Relaxed structures: CoPt4

Films of CoPt4 with (110) faces were cut to different thicknesses. Each has the bulk's composition, and bare surfaces. Indices refer to the conventional cell of the ordered crystal (I4/m). On the cubic axes of the simpler crystal in which Co and Pt aren't told apart, (110) is of the type {210}. The in-plane lattice was held at the bulk's, and all atoms relaxed.

CoPt4 (I4/m), spin-polarized, relaxed in PBEsol:
{"group": "I4/m", "cell": {"a": 6.093, "c": 3.847}, "sites": [["Co", "2a", 0, 0, 0], ["Pt", "8h", 0.1035, 0.297, 0.5]]}

The (110) surface of CoPt4 (I4/m), 4.3 Å film, spin-polarized, relaxed in PBEsol:
5
Lattice="3.8472 0 0 -1.9236 4.3085 0 0 0 16.4516" pbc="T T F"
Pt 0 0.71 6.725
Pt 1.924 2.472 7.274
Co 1.924 0.003 8.226
Pt 0 1.842 9.177
Pt 1.924 3.604 9.726

The (110) surface of CoPt4 (I4/m), 8.6 Å film, spin-polarized, relaxed in PBEsol:
10
Lattice="3.8472 0 0 -1.9236 4.3085 0 0 0 20.759" pbc="T T F"
Pt 0 0.78 6.695
Pt 1.924 2.554 7.336
Co 0 4.264 8.198
Pt 0 1.769 9.096
Pt 1.924 3.498 9.953
Pt 1.924 0.82 10.806
Pt 0 2.549 11.663
Co 0 0.054 12.561
Pt 1.924 1.763 13.423
Pt 0 3.538 14.064

The (110) surface of CoPt4 (I4/m), 12.9 Å film, spin-polarized, relaxed in PBEsol:
15
Lattice="3.8472 0 0 -1.9236 4.3085 0 0 0 25.0665" pbc="T T F"
Pt 0 0.773 6.705
Pt 1.924 2.548 7.329
Co 0 4.266 8.186
Pt 0 1.784 9.1
Pt 1.924 3.508 9.949
Pt 1.924 0.846 10.807
Pt 0 2.592 11.7
Co 0 0.006 12.533
Pt 1.924 1.728 13.367
Pt 0 3.474 14.26
Pt 0 0.812 15.118
Pt 1.924 2.537 15.967
Co 1.924 0.055 16.88
Pt 0 1.772 17.737
Pt 1.924 3.547 18.362
